Relaxed structures: V2Ru3Ir3

One point defect at a time was put into V2Ru3Ir3: V-on-Ru antisite (site 1 of 3); Ir vacancy (site 1 of 3). The perfect cell has 32 atoms. Its lattice was held, and the atoms relaxed.

V2Ru3Ir3 (Pm), relaxed in r2SCAN:
{"group": "Pm", "cell": {"a": 5.411, "b": 4.28, "c": 5.42, "beta": 119.93}, "sites": [["Ir", "1a", 0.5001, 0, 0.5055], ["Ir", "1b", 0.3295, 0.5, 0.1638], ["Ir", "1b", 0.8328, 0.5, 0.1671], ["Ru", "1a", 0.0054, 0, 0.5112], ["Ru", "1a", 0.4933, 0, 0.9968], ["Ru", "1b", 0.8395, 0.5, 0.6746], ["V", "1a", 0.0008, 0, 0.9991], ["V", "1b", 0.3307, 0.5, 0.6726]]}

V2Ru3Ir3 (Pm), relaxed in PBEsol:
{"group": "Pm", "cell": {"a": 5.386, "b": 4.266, "c": 5.391, "beta": 119.94}, "sites": [["Ir", "1a", 0.0056, 0, 0.5057], ["Ir", "1b", 0.3343, 0.5, 0.1671], ["Ir", "1b", 0.834, 0.5, 0.1638], ["Ru", "1a", 0.5038, 0, 0.9977], ["Ru", "1a", 0.5061, 0, 0.5108], ["Ru", "1b", 0.8346, 0.5, 0.6735], ["V", "1a", 0.9995, 0, 0.0001], ["V", "1b", 0.3409, 0.5, 0.672]]}

V2Ru3Ir3 (Pm), relaxed in r2SCAN+SOC:
{"group": "Pm", "cell": {"a": 5.41, "b": 4.279, "c": 5.42, "beta": 119.91}, "sites": [["Ir", "1a", 0.5003, 0, 0.5054], ["Ir", "1b", 0.3295, 0.5, 0.164], ["Ir", "1b", 0.8328, 0.5, 0.1673], ["Ru", "1a", 0.0054, 0, 0.5109], ["Ru", "1a", 0.4936, 0, 0.9968], ["Ru", "1b", 0.8393, 0.5, 0.6747], ["V", "1a", 0.0006, 0, 0.9993], ["V", "1b", 0.3305, 0.5, 0.6723]]}

A neutral V-on-Ru antisite (site 1 of 3) in V2Ru3Ir3 (Pm), 32-atom cell, relaxed in r2SCAN:
32
Lattice="-2.7063 -4.2805 -4.6961 2.7063 -4.2805 4.6961 -8.1155 0 4.7005" pbc="T T T"
Ir -4.076 -4.28 -2.369
Ir -1.354 -6.389 -0.807
Ir -1.354 -2.172 -0.807
V -8.143 -4.28 -0.01
V -5.322 -4.28 0.031
Ru -2.738 -4.28 0.001
V -0.008 -4.28 0.026
V -2.733 -6.425 1.549
Ru 0.008 -6.433 1.529
V -2.733 -2.135 1.549
Ru 0.008 -2.128 1.529
Ru -5.392 -6.412 1.551
Ru -5.392 -2.149 1.551
Ru -9.443 -4.28 2.185
Ir -6.785 -4.28 2.268
Ru -4.051 -4.28 2.307
Ir -1.367 -4.28 2.318
Ir -6.772 -6.437 3.945
Ir -1.367 -6.415 3.928
Ir -6.772 -2.124 3.945
Ir -1.367 -2.146 3.928
Ir -4.067 -6.462 3.956
Ir -4.067 -2.099 3.956
Ru -5.424 -4.28 4.691
V -2.693 -4.28 4.719
Ru -0.006 -4.28 4.696
V 2.604 -4.28 4.697
V -5.45 -6.276 6.271
V -5.45 -2.285 6.271
Ru -6.778 -4.28 7.005
Ir -4.064 -4.28 7.014
Ru -1.353 -4.28 6.982

A neutral V-on-Ru antisite (site 1 of 3) in V2Ru3Ir3 (Pm), 32-atom cell, relaxed in PBEsol:
32
Lattice="-2.6955 -4.2661 -4.6714 2.6955 -4.2661 4.6714 -8.0767 0 4.6721" pbc="T T T"
Ir -4.06 -4.266 -2.359
Ir -1.348 -6.375 -0.796
Ir -1.348 -2.158 -0.796
V -8.106 -4.266 -0.012
V -5.315 -4.266 0.023
Ru -2.725 -4.266 -0.004
V -0.005 -4.266 0.012
Ru -5.372 -6.394 1.542
V -2.716 -6.399 1.54
Ru 0.01 -6.411 1.525
Ru -5.372 -2.138 1.542
V -2.716 -2.133 1.54
Ru 0.01 -2.121 1.525
Ru -9.408 -4.266 2.196
Ir -6.751 -4.266 2.261
Ru -4.036 -4.266 2.292
Ir -1.36 -4.266 2.303
Ir -6.737 -6.415 3.922
Ir -4.045 -6.436 3.928
Ir -1.357 -6.393 3.906
Ir -6.737 -2.117 3.922
Ir -4.045 -2.096 3.928
Ir -1.357 -2.14 3.906
Ru -5.396 -4.266 4.664
V -2.686 -4.266 4.679
Ru -0.007 -4.266 4.67
V 2.607 -4.266 4.67
V -5.415 -6.281 6.232
V -5.415 -2.251 6.232
Ru -1.348 -4.266 6.946
Ru -6.745 -4.266 6.966
Ir -4.045 -4.266 6.975

A neutral V-on-Ru antisite (site 1 of 3) in V2Ru3Ir3 (Pm), 32-atom cell, relaxed in r2SCAN+SOC:
32
Lattice="-2.7053 -4.2793 -4.6967 2.7053 -4.2793 4.6967 -8.1156 0 4.703" pbc="T T T"
Ir -4.075 -4.279 -2.37
Ir -1.354 -6.387 -0.807
Ir -1.354 -2.171 -0.807
V -8.14 -4.279 -0.003
V -5.324 -4.279 0.031
Ru -2.736 -4.279 0.002
V -0.009 -4.279 0.026
Ru 0.006 -6.432 1.528
Ru 0.006 -2.127 1.528
Ru -5.394 -6.41 1.551
V -2.734 -6.425 1.55
Ru -5.394 -2.149 1.551
V -2.734 -2.134 1.55
Ru -9.441 -4.279 2.192
Ir -6.785 -4.279 2.27
Ru -4.05 -4.279 2.309
Ir -1.366 -4.279 2.319
Ir -6.772 -6.434 3.946
Ir -1.368 -6.413 3.928
Ir -6.772 -2.124 3.946
Ir -1.368 -2.146 3.928
Ir -4.067 -6.459 3.956
Ir -4.067 -2.1 3.956
Ru -5.423 -4.279 4.694
V -2.694 -4.279 4.719
Ru -0.007 -4.279 4.698
V 2.604 -4.279 4.697
V -5.45 -6.273 6.275
V -5.45 -2.285 6.275
Ru -6.778 -4.279 7.01
Ir -4.063 -4.279 7.019
Ru -1.354 -4.279 6.987

A neutral Ir vacancy (site 1 of 3) in V2Ru3Ir3 (Pm), 32-atom cell, relaxed in r2SCAN:
31
Lattice="-2.7063 -4.2805 -4.6961 2.7063 -4.2805 4.6961 -8.1155 0 4.7005" pbc="T T T"
Ir -4.056 -4.28 -2.374
Ir -1.347 -6.403 -0.795
Ir -1.347 -2.158 -0.795
Ru -8.168 -4.28 0.031
V -5.353 -4.28 -0.037
Ru -2.752 -4.28 0.013
V 0.011 -4.28 0.058
V -2.719 -6.44 1.539
Ru 0.006 -6.426 1.53
V -2.719 -2.121 1.539
Ru 0.006 -2.135 1.53
Ru -5.422 -6.37 1.561
Ru -5.422 -2.191 1.561
Ru -9.416 -4.28 2.289
Ru -4.095 -4.28 2.295
Ir -1.39 -4.28 2.316
Ir -6.777 -6.379 3.884
Ir -4.072 -6.442 3.934
Ir -1.368 -6.417 3.922
Ir -6.777 -2.182 3.884
Ir -4.072 -2.119 3.934
Ir -1.368 -2.144 3.922
Ru -5.423 -4.28 4.714
V -2.691 -4.28 4.733
Ru -0.017 -4.28 4.699
V -5.44 -6.349 6.254
V -5.44 -2.212 6.254
Ru -6.775 -4.28 7.005
Ir -4.064 -4.28 7.035
Ru -1.377 -4.28 6.968
V -5.395 -4.28 9.378

A neutral Ir vacancy (site 1 of 3) in V2Ru3Ir3 (Pm), 32-atom cell, relaxed in PBEsol:
31
Lattice="-2.6955 -4.2661 -4.6714 2.6955 -4.2661 4.6714 -8.0767 0 4.6721" pbc="T T T"
Ir -4.043 -4.266 -2.363
Ir -1.341 -6.387 -0.791
Ir -1.341 -2.145 -0.791
Ru -8.121 -4.266 0.026
V -5.346 -4.266 -0.032
Ru -2.736 -4.266 0.008
V 0.008 -4.266 0.035
V -2.707 -6.413 1.532
Ru 0.007 -6.402 1.525
V -2.707 -2.12 1.532
Ru 0.007 -2.13 1.525
Ru -5.396 -6.355 1.553
Ru -5.396 -2.177 1.553
Ru -9.387 -4.266 2.278
Ru -4.078 -4.266 2.282
Ir -1.38 -4.266 2.302
Ir -6.741 -6.364 3.866
Ir -4.05 -6.415 3.908
Ir -1.357 -6.395 3.9
Ir -6.741 -2.168 3.866
Ir -4.05 -2.118 3.908
Ir -1.357 -2.137 3.9
Ru -5.402 -4.266 4.681
V -2.685 -4.266 4.699
Ru -0.018 -4.266 4.673
V -5.401 -6.354 6.225
V -5.401 -2.178 6.225
Ru -1.367 -4.266 6.936
Ru -6.741 -4.266 6.962
Ir -4.044 -4.266 6.991
V -5.365 -4.266 9.325

A neutral Ir vacancy (site 1 of 3) in V2Ru3Ir3 (Pm), 32-atom cell, relaxed in r2SCAN+SOC:
31
Lattice="-2.7053 -4.2793 -4.6967 2.7053 -4.2793 4.6967 -8.1156 0 4.703" pbc="T T T"
Ir -4.055 -4.279 -2.375
Ir -1.347 -6.401 -0.796
Ir -1.347 -2.157 -0.796
Ru -8.162 -4.279 0.036
V -5.353 -4.279 -0.035
Ru -2.749 -4.279 0.012
V 0.01 -4.279 0.056
V -2.72 -6.436 1.54
Ru 0.005 -6.424 1.531
V -2.72 -2.122 1.54
Ru 0.005 -2.135 1.531
Ru -5.425 -6.368 1.561
Ru -5.425 -2.191 1.561
Ru -9.413 -4.279 2.29
Ru -4.095 -4.279 2.297
Ir -1.389 -4.279 2.317
Ir -6.777 -6.379 3.888
Ir -4.072 -6.439 3.934
Ir -1.369 -6.416 3.921
Ir -6.777 -2.179 3.888
Ir -4.072 -2.12 3.934
Ir -1.369 -2.143 3.921
Ru -5.424 -4.279 4.716
V -2.693 -4.279 4.735
Ru -0.016 -4.279 4.701
V -5.442 -6.348 6.257
V -5.442 -2.211 6.257
Ru -6.773 -4.279 7.01
Ir -4.064 -4.279 7.039
Ru -1.378 -4.279 6.971
V -5.398 -4.279 9.383
